Relaxed structures: ZnSe

Superlattices of ZnSe and MgSe were built with (11-20) interfaces. Each has n planes of Zn and then n of Mg, and n was varied. Each stands free: its atoms and lattice relaxed, so the two kinds of layer share one in-plane lattice. The two pure crystals are given unstrained, in the same structure.

MgZnSe2 (Pmc21), 3 + 3 superlattice, relaxed in PBEsol (VASP):
{"group": "Pmc2_1", "cell": {"a": 12.398, "b": 7.062, "c": 6.636}, "sites": [["Mg", "2b", 0.5, 0.1644, 0.9986], ["Mg", "4c", 0.3237, 0.3335, 0.4985], ["Se", "2a", 0, 0.3402, 0.1279], ["Se", "2b", 0.5, 0.1802, 0.6133], ["Se", "4c", 0.1561, 0.1595, 0.6293], ["Se", "4c", 0.3226, 0.3207, 0.1125], ["Zn", "2a", 0, 0.3321, 0.4996], ["Zn", "4c", 0.1564, 0.165, 0.9991]]}
